Relaxed structures: IrPd2NiGe2

Films of IrPd2NiGe2 with (010) faces were cut to different thicknesses. Each has the bulk's composition, and bare surfaces. Indices refer to the conventional cell of the ordered crystal (P21/m). On the tetragonal axes of the simpler crystal in which Ni and Ir aren't told apart, (010) is of the type {100}. The in-plane lattice was held at the bulk's, and all atoms relaxed.

IrPd2NiGe2 (P21/m), relaxed in r2SCAN:
{"group": "P2_1/m", "cell": {"a": 6.336, "b": 3.736, "c": 7.385, "beta": 90.06}, "sites": [["Ge", "2e", 0.2435, 0.25, 0.8711], ["Ge", "2e", 0.2484, 0.25, 0.3852], ["Ir", "2e", 0.0024, 0.25, 0.1386], ["Ni", "2e", 0.0058, 0.75, 0.3866], ["Pd", "2e", 0.3676, 0.75, 0.6183], ["Pd", "2e", 0.3743, 0.75, 0.1336]]}

The (010) surface of IrPd2NiGe2 (P21/m), 3.8 Å film, relaxed in PBE:
12
Lattice="7.4358 0.0032 0 -0.007 6.4024 0 0 0 14.8834" pbc="T T F"
Ge 0.884 4.846 6.331
Ge 4.646 4.742 6.487
Ni 2.894 6.37 6.536
Ir 6.394 0.011 6.586
Pd 0.88 2.318 6.796
Pd 4.693 2.264 6.923
Pd 2.736 4.141 7.96
Pd 6.548 4.087 8.087
Ni 4.535 0.036 8.347
Ir 1.035 6.394 8.297
Ge 2.783 1.664 8.397
Ge 6.545 1.56 8.553

The (010) surface of IrPd2NiGe2 (P21/m), 3.8 Å film, relaxed in r2SCAN:
12
Lattice="7.3848 0.0043 0 -0.006 6.3366 0 0 0 14.8834" pbc="T T F"
Ge 0.891 4.811 6.371
Ge 4.609 4.706 6.506
Ir 6.354 0.005 6.576
Ni 2.868 6.294 6.553
Pd 0.888 2.311 6.813
Pd 4.648 2.243 6.912
Pd 2.731 4.097 7.972
Pd 6.491 4.03 8.07
Ni 4.511 0.047 8.33
Ir 1.025 6.336 8.307
Ge 2.77 1.635 8.377
Ge 6.487 1.53 8.512

The (010) surface of IrPd2NiGe2 (P21/m), 5.7 Å film, relaxed in PBE:
18
Lattice="7.4358 0.0032 0 -0.007 6.4024 0 0 0 16.7667" pbc="T T F"
Ge 0.925 4.919 6.375
Ge 4.62 4.743 6.489
Ir 6.379 6.379 6.488
Ni 2.888 6.324 6.621
Pd 4.629 2.284 6.789
Pd 0.93 2.483 6.861
Ge 2.811 1.607 8.383
Ge 6.482 1.597 8.383
Pd 2.86 4.131 8.383
Pd 6.453 4.13 8.383
Ir 0.972 6.366 8.383
Ni 4.609 6.358 8.383
Pd 0.93 2.483 9.905
Pd 4.629 2.284 9.978
Ni 2.888 6.324 10.146
Ge 4.62 4.743 10.278
Ir 6.379 6.379 10.279
Ge 0.925 4.919 10.391

The (010) surface of IrPd2NiGe2 (P21/m), 5.7 Å film, relaxed in r2SCAN:
18
Lattice="7.3848 0.0043 0 -0.006 6.3366 0 0 0 16.7667" pbc="T T F"
Ge 0.926 4.89 6.391
Ge 4.589 4.694 6.517
Ir 6.331 6.307 6.5
Ni 2.876 6.251 6.642
Pd 4.594 2.256 6.805
Pd 0.923 2.484 6.889
Ge 2.795 1.579 8.383
Ge 6.433 1.563 8.383
Pd 2.85 4.083 8.383
Pd 6.392 4.07 8.383
Ir 0.967 6.305 8.383
Ni 4.578 6.29 8.383
Pd 0.923 2.484 9.878
Pd 4.594 2.256 9.962
Ni 2.876 6.251 10.125
Ge 4.589 4.694 10.25
Ir 6.331 6.307 10.267
Ge 0.926 4.89 10.375

The (010) surface of IrPd2NiGe2 (P21/m), 7.5 Å film, relaxed in PBE:
24
Lattice="7.4358 0.0032 0 -0.007 6.4024 0 0 0 18.6501" pbc="T T F"
Ge 0.901 4.902 6.365
Ge 4.618 4.712 6.479
Ir 6.343 6.363 6.493
Ni 2.918 6.318 6.579
Pd 4.643 2.266 6.828
Pd 0.918 2.478 6.913
Ir 0.989 6.368 8.33
Ge 2.824 1.596 8.372
Ge 6.484 1.577 8.396
Pd 2.861 4.102 8.353
Pd 6.414 4.081 8.372
Ni 4.584 6.356 8.422
Ni 2.845 0.049 10.228
Ir 6.44 0.037 10.321
Pd 1.014 2.324 10.278
Pd 4.568 2.304 10.297
Ge 0.945 4.829 10.254
Ge 4.604 4.81 10.278
Pd 6.51 3.928 11.737
Pd 2.785 4.14 11.822
Ni 4.511 0.087 12.071
Ir 1.086 0.043 12.157
Ge 2.811 1.694 12.172
Ge 6.528 1.504 12.285

The (010) surface of IrPd2NiGe2 (P21/m), 7.5 Å film, relaxed in r2SCAN:
24
Lattice="7.3848 0.0043 0 -0.006 6.3366 0 0 0 18.6501" pbc="T T F"
Ge 0.902 4.868 6.389
Ge 4.586 4.655 6.522
Ir 6.294 6.282 6.511
Ni 2.907 6.238 6.607
Pd 4.608 2.233 6.848
Pd 0.914 2.474 6.944
Ir 0.985 6.302 8.336
Ge 6.438 1.541 8.389
Ge 2.807 1.568 8.369
Pd 6.36 4.018 8.394
Pd 2.849 4.054 8.37
Ni 4.553 6.286 8.432
Ni 2.826 0.055 10.218
Ir 6.394 0.038 10.314
Pd 1.019 2.323 10.256
Pd 4.529 2.287 10.28
Ge 0.941 4.8 10.261
Ge 4.572 4.773 10.281
Pd 6.464 3.867 11.706
Pd 2.77 4.108 11.802
Ni 4.472 0.103 12.043
Ir 1.085 0.058 12.139
Ge 2.793 1.686 12.128
Ge 6.477 1.473 12.261
